Computed properties of TaPt3S3Se5 (P3m1)

TaPt3S3Se5 was modelled from VPt3S3Se5 (P3m1; itself made from PtSe2 by substitution) by replacing V by Ta.

Method
Structure relaxed by rVV10 in our DFT code. Relaxed separately: the hybrid HSE06+D3(BJ) (our DFT code) and r2SCAN+D3(BJ) (our DFT code).

Computing times, on virtual CPUs of a shared AMD EPYC server
Method | k-points | One run
rVV10 (our DFT code) | 11×11×2 | 81 s on 1 CPU
r2SCAN+D3(BJ) (our DFT code) | 11×11×2 | 81 s on 1 CPU
MS0 (VASP) | 11×11×2 | not given
HSE06+D3(BJ) (our DFT code) | 10×10×2 | 77 s on 8 CPUs
HSE06+D3(BJ) (VASP) | 10×10×2 | not given
One run is the wall time to compute the 12-atom cell from scratch, at fixed geometry with those k-points, plus any analysis of its bands, orbitals and charges, which differs between methods. HSE06+D3(BJ) (VASP) takes its exact exchange from every second k-point along each axis.

The formation energy's elemental references include the S8 molecule. HSE06+D3(BJ) (our DFT code): In tests on layered crystals, this functional made a layer's own lattice about 1% too small, and put the layers about 3% too close. HSE06+D3(BJ) tends to make a metal's bands too wide and its moments too large, so a GGA is often nearer to measurement. The density of states is a broadened average over interpolated bands, and can be 20% or more from the value at the Fermi level itself. The geometry comes from the rVV10 functional, which tends to make lattice constants too large, by up to about 3%.

Structure
The crystal is trigonal (P3m1). Its primitive cell in extended XYZ format, in Å:
12
Lattice="3.6734 0 0 -1.8367 3.1813 0 0 0 22.0427" pbc="T T T"
S 0 2.121 1.175
S 1.837 1.06 9.915
S 1.837 1.06 15.142
Ta 0 0 5.546
Se 1.837 1.06 3.94
Se 0 2.121 7.149
Se 0 2.121 12.53
Se 1.837 1.06 20.598
Se 0 2.121 17.766
Pt 0 0 21.974
Pt 0 0 11.159
Pt 0 0 16.385

Stability
At 0 K, rVV10 finds no imaginary vibration at the zone centre.

Properties
Property | Method and value
Formation energy (eV/atom) | rVV10 gives −0.465, HSE06+D3(BJ) gives −0.573, r2SCAN+D3(BJ) gives −0.570
Volume per atom (Å³) | rVV10 gives 21.47, HSE06+D3(BJ) gives 19.06, r2SCAN+D3(BJ) gives 20.80
Bulk modulus (GPa) | rVV10 gives 47, r2SCAN+D3(BJ) gives 45
Density of states within 0.4 eV of E_F (states/eV per atom) | rVV10 gives 0.35, HSE06+D3(BJ) gives 0.24, r2SCAN+D3(BJ) gives 0.30

It has no band gap in rVV10. It has none in HSE06+D3(BJ) either.